Relaxed structures: SnO2

The amount of As in SnO2 was varied, by putting it in place of one O atom in cells of 48, 24 and 12 atoms. In each cell the atoms and the lattice relaxed.

SnO2 (P42/mnm), relaxed in r2SCAN+D3(BJ):
{"group": "P4_2/mnm", "cell": {"a": 4.747, "c": 3.196}, "sites": [["O", "4f", 0.1942, 0.8058, 0.5], ["Sn", "2a", 0, 0, 0]]}

As substituting for O in SnO2 (P42/mnm), 3.12% As, spin-polarized, relaxed in r2SCAN:
{"group": "Fmm2", "cell": {"a": 12.901, "b": 13.504, "c": 13.793}, "sites": [["As", "4a", 0, 0, 0.8551], ["O", "4a", 0, 0, 0.1693], ["O", "4a", 0, 0, 0.3515], ["O", "4a", 0, 0, 0.6432], ["O", "8b", 0.25, 0.25, 0.0954], ["O", "8b", 0.25, 0.25, 0.4016], ["O", "8c", 0, 0.2471, 0.9017], ["O", "8c", 0, 0.2493, 0.0951], ["O", "8d", 0.2414, 0, 0.1504], ["O", "8d", 0.2499, 0, 0.3464], ["O", "16e", 0.1245, 0.1523, 0.2517], ["O", "16e", 0.1265, 0.0979, 0.0097], ["O", "16e", 0.1265, 0.0965, 0.4992], ["O", "16e", 0.1266, 0.1558, 0.7413], ["Sn", "4a", 0, 0, 0.0293], ["Sn", "4a", 0, 0, 0.4979], ["Sn", "8b", 0.25, 0.25, 0.2479], ["Sn", "8c", 0, 0.2492, 0.2478], ["Sn", "8d", 0.1258, 0, 0.2594], ["Sn", "8d", 0.1334, 0, 0.732], ["Sn", "8d", 0.2481, 0, 0.9967], ["Sn", "16e", 0.1256, 0.2497, 0.4995]]}

As substituting for O in SnO2 (P42/mnm), 3.12% As, spin-polarized, relaxed in PBEsol:
{"group": "Fmm2", "cell": {"a": 12.951, "b": 13.535, "c": 13.824}, "sites": [["As", "4a", 0, 0, 0.8552], ["O", "4a", 0, 0, 0.1701], ["O", "4a", 0, 0, 0.3516], ["O", "4a", 0, 0, 0.6435], ["O", "8b", 0.25, 0.25, 0.0953], ["O", "8b", 0.25, 0.25, 0.4019], ["O", "8c", 0, 0.2467, 0.9019], ["O", "8c", 0, 0.249, 0.0949], ["O", "8d", 0.2408, 0, 0.1502], ["O", "8d", 0.2494, 0, 0.8461], ["O", "16e", 0.1246, 0.1524, 0.2519], ["O", "16e", 0.126, 0.0975, 0.0085], ["O", "16e", 0.1263, 0.1558, 0.7418], ["O", "16e", 0.1266, 0.0963, 0.4992], ["Sn", "4a", 0, 0, 0.0302], ["Sn", "4a", 0, 0, 0.498], ["Sn", "8b", 0.25, 0.25, 0.2482], ["Sn", "8c", 0, 0.249, 0.2478], ["Sn", "8d", 0.1259, 0, 0.26], ["Sn", "8d", 0.1336, 0, 0.7313], ["Sn", "8d", 0.248, 0, 0.9963], ["Sn", "16e", 0.1256, 0.2497, 0.4994]]}

As substituting for O in SnO2 (P42/mnm), 3.12% As, spin-polarized, relaxed in r2SCAN+D3(BJ):
{"group": "Fmm2", "cell": {"a": 12.884, "b": 13.464, "c": 13.752}, "sites": [["As", "4a", 0, 0, 0.8552], ["O", "4a", 0, 0, 0.1693], ["O", "4a", 0, 0, 0.3516], ["O", "4a", 0, 0, 0.6433], ["O", "8b", 0.25, 0.25, 0.0954], ["O", "8b", 0.25, 0.25, 0.4015], ["O", "8c", 0, 0.2471, 0.9016], ["O", "8c", 0, 0.2493, 0.0951], ["O", "8d", 0.2413, 0, 0.1503], ["O", "8d", 0.2499, 0, 0.8464], ["O", "16e", 0.1245, 0.1523, 0.2518], ["O", "16e", 0.1265, 0.098, 0.0099], ["O", "16e", 0.1265, 0.0965, 0.4992], ["O", "16e", 0.1266, 0.1556, 0.7411], ["Sn", "4a", 0, 0, 0.0293], ["Sn", "4a", 0, 0, 0.4979], ["Sn", "8b", 0.25, 0.25, 0.2479], ["Sn", "8c", 0, 0.2493, 0.2477], ["Sn", "8d", 0.1258, 0, 0.2594], ["Sn", "8d", 0.1334, 0, 0.732], ["Sn", "8d", 0.248, 0, 0.9967], ["Sn", "16e", 0.1256, 0.2497, 0.4994]]}

As substituting for O in SnO2 (P42/mnm), 6.25% As, spin-polarized, relaxed in r2SCAN:
24
Lattice="-4.8417 4.7419 0 -5.0219 -4.918 0 4.9318 0.0881 6.516" pbc="T T T"
O -6.518 -1.531 0.015
O -1.693 -1.492 0.015
Sn -0.32 -0.146 0.015
Sn -4.892 -0.05 0.015
As -8.156 0.961 0.015
O -3.346 1.409 0.015
O -4.004 -0.983 1.648
Sn -2.473 2.39 1.616
O -5.714 0.945 1.666
O -1.017 0.909 1.697
O -4.079 3.694 1.707
Sn -2.436 -2.358 1.827
O -3.347 1.412 3.219
O -1.485 3.415 3.159
O -3.438 -3.418 3.326
Sn -4.892 -0.032 3.266
Sn 0.039 0.057 3.28
O -1.575 -1.415 3.387
Sn -2.346 2.472 4.719
O -1.108 -3.921 4.849
O -4.169 -1.135 4.838
Sn -2.563 -2.44 4.929
O 0.928 -0.895 4.897
O -0.782 1.034 4.879

As substituting for O in SnO2 (P42/mnm), 6.25% As, spin-polarized, relaxed in PBEsol:
24
Lattice="-4.8934 4.718 0 -5.0512 -4.8685 0 4.9723 0.0752 6.5435" pbc="T T T"
O -6.647 -1.406 0.015
O -1.745 -1.435 0.015
Sn -0.343 -0.087 0.015
Sn -4.894 -0.022 0.015
As -8.065 0.763 0.015
O -3.33 1.396 0.015
O -4.079 -1.021 1.643
Sn -2.517 2.392 1.645
O -5.714 0.982 1.671
O -0.991 0.97 1.701
O -4.152 3.666 1.722
Sn -2.468 -2.356 1.809
O -3.359 1.376 3.236
O -1.544 3.419 3.197
O -3.438 -3.417 3.337
Sn -4.943 -0.029 3.276
Sn 0.029 0.046 3.298
O -1.623 -1.374 3.376
Sn -2.389 2.437 4.764
O -1.07 -3.823 4.872
Sn -2.596 -2.401 4.928
O -4.231 -1.127 4.851
O 0.894 -0.946 4.93
O -0.742 1.057 4.902

As substituting for O in SnO2 (P42/mnm), 6.25% As, spin-polarized, relaxed in r2SCAN+D3(BJ):
24
Lattice="-4.8324 4.7199 0 -5.0093 -4.8923 0 4.9208 0.0862 6.5058" pbc="T T T"
O -6.506 -1.514 0.015
O -1.7 -1.474 0.015
Sn -0.322 -0.137 0.015
Sn -4.878 -0.049 0.015
As -8.12 0.937 0.015
O -3.332 1.396 0.015
O -4 -0.987 1.645
Sn -2.471 2.381 1.615
O -1.011 0.914 1.695
O -5.691 0.952 1.664
O -4.081 3.669 1.705
Sn -2.429 -2.347 1.821
O -3.336 1.398 3.216
O -1.488 3.408 3.153
O -3.424 -3.408 3.319
Sn -4.883 -0.031 3.261
Sn 0.038 0.055 3.275
O -1.577 -1.398 3.382
Sn -2.341 2.459 4.714
O -1.1 -3.892 4.841
O -4.17 -1.138 4.831
Sn -2.559 -2.425 4.92
O 0.92 -0.901 4.89
O -0.771 1.039 4.872

As substituting for O in SnO2 (P42/mnm), 12.5% As, relaxed in r2SCAN:
12
Lattice="5.407 0.3531 3.313 0.3929 4.7232 3.313 -5.407 -0.3531 3.313" pbc="T T T"
O -0.733 1.047 1.594
Sn 0.349 0.333 3.319
As -3.31 0.447 3.319
O 1.992 1.621 3.319
Sn 0.127 4.438 3.319
Sn 2.95 2.583 4.945
O -0.733 1.047 5.043
Sn -2.457 2.23 5.006
O 1.169 3.655 5.156
O -1.863 3.569 6.632
O 3.855 3.615 6.632
O 1.169 3.655 8.108

As substituting for O in SnO2 (P42/mnm), 12.5% As, relaxed in PBEsol:
12
Lattice="5.4214 0.3528 3.3161 0.3935 4.7262 3.3161 -5.4214 -0.3528 3.3161" pbc="T T T"
O -0.725 1.053 1.596
Sn 0.35 0.337 3.322
As -3.323 0.437 3.322
O 1.993 1.626 3.322
Sn 0.122 4.433 3.322
O -0.725 1.053 5.048
Sn -2.465 2.228 5.008
Sn 2.957 2.581 4.951
O 1.169 3.659 5.158
O -1.86 3.575 6.638
O 3.857 3.618 6.638
O 1.169 3.659 8.117

As substituting for O in SnO2 (P42/mnm), 12.5% As, relaxed in r2SCAN+D3(BJ):
12
Lattice="5.3748 0.3426 3.306 0.3825 4.7065 3.306 -5.3748 -0.3426 3.306" pbc="T T T"
O -0.726 1.051 1.586
Sn 0.335 0.322 3.312
As -3.285 0.454 3.312
O 1.978 1.607 3.312
Sn 0.121 4.424 3.312
Sn 2.93 2.571 4.931
O -0.726 1.051 5.038
Sn -2.445 2.229 4.998
O 1.145 3.631 5.141
O -1.839 3.566 6.618
O 3.817 3.603 6.618
O 1.145 3.631 8.094
